Relaxed structures: LaPt6Ga4

One point defect at a time was put into LaPt6Ga4: La-on-Ga antisite (9-fold site); Pt vacancy (11-fold site); La interstitial. The perfect cell has 33 atoms. Its lattice was held, and the atoms relaxed.

LaPt6Ga4 (P-6m2), relaxed in r2SCAN:
{"group": "P-6m2", "cell": {"a": 7.311, "c": 3.98}, "sites": [["Ga", "1c", "1/3", "2/3", 0], ["Ga", "3k", 0.3994, 0.1997, 0.5], ["La", "1a", 0, 0, 0], ["Pt", "3j", 0.5334, 0.0668, 0], ["Pt", "3k", 0.1984, 0.3968, 0.5]]}

LaPt6Ga4 (P-6m2), relaxed in PBEsol:
{"group": "P-6m2", "cell": {"a": 7.271, "c": 3.958}, "sites": [["Ga", "1c", "1/3", "2/3", 0], ["Ga", "3k", 0.3987, 0.1993, 0.5], ["La", "1a", 0, 0, 0], ["Pt", "3j", 0.5334, 0.0669, 0], ["Pt", "3k", 0.1989, 0.3978, 0.5]]}

A neutral La-on-Ga antisite (9-fold site) in LaPt6Ga4 (P-6m2), 33-atom cell, relaxed in r2SCAN:
{"group": "R3", "cell": {"a": 12.663, "c": 11.939}, "sites": [["Ga", "3a", 0, 0, 0.3351], ["Ga", "3a", 0, 0, 0.6602], ["Ga", "9b", 0.0018, 0.4663, 0.1697], ["Ga", "9b", 0.0043, 0.4642, 0.5115], ["Ga", "9b", 0.1402, 0.335, 0.1768], ["La", "3a", 0, 0, 0.9555], ["La", "9b", 0.005, 0.6578, 0.6656], ["Pt", "9b", 0.0001, 0.8646, 0.4998], ["Pt", "9b", 0.0016, 0.1973, 0.3368], ["Pt", "9b", 0.0019, 0.2152, 0.0217], ["Pt", "9b", 0.1307, 0.463, 0.3323], ["Pt", "9b", 0.1349, 0.1326, 0.1657], ["Pt", "9b", 0.1614, 0.1614, 0.7946]]}

A neutral La-on-Ga antisite (9-fold site) in LaPt6Ga4 (P-6m2), 33-atom cell, relaxed in PBEsol:
{"group": "R3", "cell": {"a": 12.593, "c": 11.874}, "sites": [["Ga", "3a", 0, 0, 0.3347], ["Ga", "3a", 0, 0, 0.6614], ["Ga", "9b", 0.0014, 0.466, 0.1708], ["Ga", "9b", 0.0032, 0.4638, 0.5113], ["Ga", "9b", 0.1405, 0.3346, 0.1766], ["La", "3a", 0, 0, 0.9543], ["La", "9b", 0.0043, 0.6571, 0.6655], ["Pt", "9b", 0.0004, 0.8388, 0.7949], ["Pt", "9b", 0.0004, 0.8653, 0.5003], ["Pt", "9b", 0.0014, 0.1974, 0.3376], ["Pt", "9b", 0.0019, 0.2143, 0.0203], ["Pt", "9b", 0.1307, 0.4626, 0.3328], ["Pt", "9b", 0.1337, 0.1315, 0.1646]]}

A neutral Pt vacancy (11-fold site) in LaPt6Ga4 (P-6m2), 33-atom cell, relaxed in r2SCAN:
32
Lattice="7.3112 0 3.9796 -3.6556 6.3316 3.9796 -3.6556 -6.3316 3.9796" pbc="T T T"
Pt 1.35 -3.303 3.969
Ga -3.41 -2.252 3.98
La -0.01 -0.001 3.99
Pt 3.634 0.43 3.972
Pt -2.211 2.97 3.988
Pt -5.085 -1.29 5.942
Ga -1.49 -5.042 5.954
Ga 1.424 -5.04 5.954
Pt -3.648 -3.826 5.978
Pt 3.656 -3.84 5.968
Ga 0.004 -2.516 5.95
Pt 2.23 -1.283 5.997
Pt 5.144 -1.259 5.961
Pt -2.157 -1.246 5.971
Ga -5.13 1.255 5.989
Ga -2.234 1.287 5.985
Ga 2.199 1.265 5.965
Ga 5.108 1.272 5.969
Pt -0.003 2.502 5.963
Ga -3.689 3.811 5.985
Ga 3.66 3.795 5.974
Pt -1.472 5.071 5.969
Pt 1.487 5.083 5.976
La 3.651 -6.323 7.949
Pt -1.438 -3.343 7.932
Pt 1.51 -3.338 7.964
Ga -3.653 -2.089 7.964
La 0.005 -0.003 7.959
Pt 3.646 0.361 7.955
Pt -3.776 0.483 7.97
Pt 2.176 2.917 7.987
Ga -0.018 4.208 7.955

A neutral Pt vacancy (11-fold site) in LaPt6Ga4 (P-6m2), 33-atom cell, relaxed in PBEsol:
32
Lattice="7.2706 0 3.9578 -3.6353 6.2965 3.9578 -3.6353 -6.2965 3.9578" pbc="T T T"
Pt 1.36 -3.292 3.948
Pt 3.61 0.433 3.944
Ga -3.354 -2.261 3.958
La -0.001 0.014 3.967
Pt -2.205 2.953 3.972
Ga -1.488 -5.005 5.901
Ga 1.419 -5.017 5.919
Pt 3.627 -3.813 5.925
Ga -0.005 -2.497 5.902
Pt -5.053 -1.283 5.902
Pt -2.155 -1.235 5.948
Pt 5.104 -1.246 5.92
Ga 2.185 1.254 5.934
Ga 5.076 1.267 5.937
Pt -0.001 2.497 5.933
Ga 3.642 3.777 5.939
Pt -1.468 5.045 5.937
Pt 1.472 5.049 5.941
Pt -3.64 -3.798 5.954
Pt 2.22 -1.279 5.972
Ga -5.111 1.253 5.971
Ga -2.216 1.279 5.954
Ga -3.68 3.791 5.973
Pt -1.428 -3.327 7.889
Pt 1.507 -3.317 7.914
Ga -3.638 -2.083 7.922
La 0.012 -0.007 7.916
Pt 3.626 0.354 7.918
Pt -3.74 0.468 7.925
Pt 2.167 2.9 7.943
Ga -0.015 4.192 7.91
La 3.622 6.291 7.907
